Relaxed structures: BiTaO4

The crystal structure of BiTaO4 was changed from Cmmm to I41/a, I41/amd or C2/c. The composition was held, and the atoms and the lattice relaxed within each structure's symmetry.

BiTaO4 (C2/c), relaxed in PBEsol (VASP):
{"group": "C2/c", "cell": {"a": 7.081, "b": 11.166, "c": 5.048, "beta": 128.21}, "sites": [["Bi", "4e", 0, 0.1422, 0.75], ["O", "8f", 0.1489, 0.2913, 0.1576], ["O", "8f", 0.2218, 0.469, 0.7129], ["Ta", "4e", 0, 0.409, 0.25]]}
